TiFe4S4 (I4/m)

TiFe4S4 was derived from Ti5S4 (I4/m) by replacing 80% of the Ti by Fe in an ordered pattern.

We optimised the atoms and lattice with plane-wave r2SCAN in our DFT code, keeping the symmetry. For comparison we relaxed it with PBEsol (our DFT code) and the machine-learned potential PET-OMat-S.

Computing times, on virtual CPUs of a shared AMD EPYC server
Method | k-points | One run
r2SCAN (our DFT code) | 9×9×9 | 83 s on 2 CPUs
PBEsol (our DFT code) | 9×9×9 | 93 s on 1 CPU
r2SCAN (our DFT code, second run) | 9×9×9 | 60 s on 2 CPUs
HSE06 (VASP) | 5×5×5 | not given
PET-OMat-S | n/a | under 1 s on 1 CPU
PBEsol+DMFT (w2dynamics) | 10×10×10 | not given
One run is the wall time to compute the 9-atom cell from scratch, at fixed geometry with those k-points, plus any analysis of its bands, orbitals and charges, which differs between methods. DMFT's k-points and times are for primitive cells, which can have fewer atoms, and one run covers its bands and all the iterations of its loop.

r2SCAN tends to overstate a metal's moments. The formation energy's elemental references include the S8 molecule. The density of states is a broadened average over interpolated bands, and can be 20% or more from the value at the Fermi level itself. The spins were started parallel, and another order may lie lower.

The crystal is tetragonal (I4/m). Its primitive cell in fractional coordinates:
a, b, c = 3.405, 6.639, 6.639 Å; α, β, γ = 93.77°, 104.86°, 75.14°
S 0.7368 0.2015 0.6751
S 0.2632 0.7985 0.3249
S 0.9383 0.3249 0.2015
S 0.0617 0.6751 0.7985
Ti 0 0 0
Fe 0.6304 0.0702 0.331
Fe 0.3696 0.9298 0.669
Fe 0.7006 0.669 0.0702
Fe 0.2994 0.331 0.9298

At 0 K, r2SCAN finds no imaginary vibration at the zone centre, though PBEsol finds almost no stiffness against one strain.

Property | Method and value
Formation energy (eV/atom) | PBEsol gives −0.584, PET-OMat-S gives −0.463
Spin moment per atom (μB) | PBEsol gives 0.53
Volume per atom (Å³) | PBEsol gives 12.95, PET-OMat-S gives 14.95
Bulk modulus (GPa) | PET-OMat-S gives 77
Density of states within 0.4 eV of E_F (states/eV per atom) | PBEsol gives 0.83

Local-orbital LDA in the program SIESTA disagrees on the spin moment per atom, giving 1.16 μB. The hybrid HSE06 in our DFT code has no result, as its electronic state failed the program's own checks. Dynamical mean-field theory (PBEsol+DMFT in w2dynamics; U = 6.6 eV and J = 0.82 eV on Fe d; U = 3.7 eV and J = 0.57 eV on Ti d; a static U of 3 eV on S p) describes the paramagnet at 600 K. Such results depend on U and J, and some true Mott insulators stay metals. The paramagnet is a bad metal, in which d electrons of Fe scatter too strongly to form quasiparticles, so it has no mass enhancement. It has unscreened d moments of up to 2.5 μB.